Relaxed structures: ZrPCl

In strained ZrPCl, one Cl atom in 9 was replaced by S or Se. All runs used one cell of 27 atoms, in which the atoms and the lattice normal to the strained plane relaxed.

ZrPCl (P3m1), under +0.8% of biaxial strain in the (0001) plane, relaxed in PBE+D3(BJ) (VASP):
{"group": "P3m1", "cell": {"a": 3.691, "c": 5.9}, "sites": [["Cl", "1a", 0, 0, 0.2666], ["P", "1b", "1/3", "2/3", 0.7544], ["Zr", "1c", "2/3", "1/3", 0.9789]]}

S substituting for Cl in ZrPCl (P3m1), under +0.8% of biaxial strain in the (0001) plane, 1 in 9, relaxed in PBE+D3(BJ) (VASP):
{"group": "R3m", "cell": {"a": 11.073, "c": 17.451}, "sites": [["Cl", "3a", 0, 0, 0.5761], ["Cl", "3a", 0, 0, 0.9108], ["Cl", "18c", 0.0002, 0.3355, 0.2436], ["P", "9b", 0.1097, 0.5548, 0.0826], ["P", "9b", 0.1107, 0.5553, 0.7503], ["P", "9b", 0.1108, 0.2215, 0.7499], ["S", "3a", 0, 0, 0.249], ["Zr", "9b", 0.2163, 0.1082, 0.3372], ["Zr", "9b", 0.2209, 0.1104, 0.6733], ["Zr", "9b", 0.2222, 0.4444, 0.6741]]}

Se substituting for Cl in ZrPCl (P3m1), under +0.8% of biaxial strain in the (0001) plane, 1 in 9, relaxed in PBE+D3(BJ) (VASP):
{"group": "R3m", "cell": {"a": 11.073, "c": 17.472}, "sites": [["Cl", "3a", 0, 0, 0.5765], ["Cl", "3a", 0, 0, 0.9111], ["Cl", "18c", 0.003, 0.3336, 0.5773], ["P", "9b", 0.1105, 0.5552, 0.0822], ["P", "9b", 0.1105, 0.2211, 0.0845], ["P", "9b", 0.1107, 0.2214, 0.7501], ["Se", "3a", 0, 0, 0.2395], ["Zr", "9b", 0.2198, 0.1099, 0.3383], ["Zr", "9b", 0.2211, 0.1105, 0.6737], ["Zr", "9b", 0.2218, 0.4436, 0.6741]]}
